Computed properties of Ti5Co (P63/mmc)

The starting structure is a calculated one from the Open Quantum Materials Database.

How was it computed?
Our DFT code relaxed the cell in r2SCAN, with our DFT code's soft PAW datasets, plane waves to 500 eV, Gaussian smearing of 0.1 eV. That geometry also served for the hybrid HSE06 (our DFT code). A copy was also relaxed with PBEsol (our DFT code) and the machine-learned potential SevenNet-l3i5.

Computing times, on virtual CPUs of a shared AMD EPYC server
Method | k-points | One run
r2SCAN (our DFT code) | 7×7×5 | 75 s on 1 CPU
r2SCAN (VASP) | 7×7×5 | not given
PBEsol (our DFT code) | 7×7×5 | 40 s on 1 CPU
r2SCAN (our DFT code, second run) | 7×7×5 | 43 s on 1 CPU
HSE06 (our DFT code) | 7×7×5 | 2.1 min on 8 CPUs
SevenNet-l3i5 | n/a | under 1 s on 1 CPU
PBEsol+DMFT (w2dynamics) | 8×8×4 | not given
One run is the wall time to compute the 12-atom cell from scratch, at fixed geometry with those k-points, plus any analysis of its bands, orbitals and charges, which differs between methods. DMFT's k-points and times are for primitive cells, which can have fewer atoms, and one run covers its bands and all the iterations of its loop.

The properties listed below are for a state with no moment on Co. HSE06 tends to make a metal's bands too wide and its moments too large, so a GGA is often nearer to measurement. The density of states is a broadened average over interpolated bands, and can be 20% or more from the value at the Fermi level itself.

Where are the atoms?
The crystal is hexagonal (P63/mmc). Its primitive cell in POSCAR format:
Ti5Co
1.0
5.5018 0 0
-2.7509 4.7647 0
0 0 7.2838
Ti Co
10 2
Direct
0.3333 0.6667 0.0706
0.6667 0.3333 0.9294
0.6667 0.3333 0.5706
0.3333 0.6667 0.4294
0.8314 0.6627 0.25
0.1686 0.3373 0.75
0.1686 0.8314 0.75
0.8314 0.1686 0.25
0.3373 0.1686 0.25
0.6627 0.8314 0.75
0 0 0
0 0 0.5

What does the calculation predict?
Formation energy (eV/atom): r2SCAN gives −0.054, PBEsol gives −0.109, SevenNet-l3i5 gives −0.090
Volume per atom (Å³): r2SCAN gives 15.91, PBEsol gives 15.47, SevenNet-l3i5 gives 16.36
Bulk modulus (GPa): PBEsol gives 132, SevenNet-l3i5 gives 115
Density of states within 0.4 eV of E_F (states/eV per atom): r2SCAN gives 1.14, HSE06 gives 0.90, PBEsol gives 1.21
Shear modulus (GPa): PBEsol gives 53, SevenNet-l3i5 gives 27
Debye temperature from elasticity (K): PBEsol gives 423, SevenNet-l3i5 gives 306

It has no band gap in r2SCAN, and the states at the Fermi level are mainly Ti d. It has none in HSE06 either. Dynamical mean-field theory (PBEsol+DMFT in w2dynamics; U = 7.3 eV and J = 0.88 eV on Co d; U = 3.7 eV and J = 0.57 eV on Ti d) describes the paramagnet at 600 K. Such results depend on U and J. The paramagnet is a Fermi liquid. It has a mass enhancement of 1.2 and no large unscreened d moment.

What is known of its stability?
At 0 K, PBEsol finds no imaginary vibration at the zone centre.